Gd3TiCo (C2/m)

The starting structure is that of Gd3CoNi (C2/m), with Ni replaced by Ti.

Method
VASP relaxed the atoms and the lattice in PBE+U, with PBE PAW potentials (Ti_pv, Co, Gd), a 520 eV cutoff, Gaussian smearing of 0.1 eV, U = 6 eV on Gd f and 7×7×3 k-points along the computed cell's own vectors. The spins are collinear and spin–orbit coupling is left out, so no moment has an orbital part. An atom's moment is the part within a sphere round it, so the atoms' moments needn't add up to the cell's. In a test, a search of spin orders like the one below ended with antiparallel spins for three in four known antiferromagnets, and with parallel ones for seven in eight ferromagnets.

Computing times, on virtual CPUs of a shared Intel Xeon server
Method | k-points | Work | Runs | Total CPU time
PBE+U (VASP) | 7×7×3 | 1 cell of 10 atoms, relaxed | 8 | 64 h
A total includes any relaxation, mostly from another method's geometry, and further runs for band edges, spin states, other properties or references, whose cells and meshes can differ.

A machine-learned potential finds that the relaxed structure, once disturbed, distorts and gains about 11 meV per atom or more. The PBE+U formation energy is against the pure elements, each relaxed by the same method, and has no fitted corrections. In a test on known compounds, such values lay typically 0.05 eV per atom from measured enthalpies, and over 0.18 in one case of ten.

Results
Net spin moment of the 10-atom cell: PBE+U gives 44.87 μB
Formation energy: PBE+U gives 0.059 eV/atom
Volume: PBE+U gives 25.34 Å³ per atom

In PBE+U the state given has antiparallel spins that don't cancel, and no gap or one of under 0.1 eV. Its spins started with sizes of 2.5 μB on Co and 7 μB on Gd. The crystal was first relaxed from a start with the spin of Gd opposed to those of the 3d metals, and two other patterns of signs were then tried at that geometry. The first state is the one given. The nearest other had antiparallel spins that cancel, and lay 21 meV per atom of Co or Gd above it. An order that wasn't tried may lie lower. The relaxation kept the symmetry of the atoms and their starting spins. Any distortions of under 0.02 Å were then averaged out.

As the formation energy is positive, the crystal is unstable against its elements in this method.

Structure
The crystal is monoclinic, C2/m (No. 12), with a = 14.021 Å, b = 3.708 Å, c = 10.458 Å, β = 111.2°. These and the sites are of the conventional cell, and the computed one has 10 atoms.

Element | Site | Position | Spin moment in PBE+U (μB)
Ti | 4i | 0.0401, 0, 0.1420 | 0.00
Co | 4i | 0.2187, 0, 0.2500 | −0.45
Gd | 4i | 0.6511, 0, 0.0069 | 7.02
Gd | 4i | 0.3566, 0, 0.6034 | 7.05
Gd | 4i | 0.1164, 0, 0.6853 | 7.07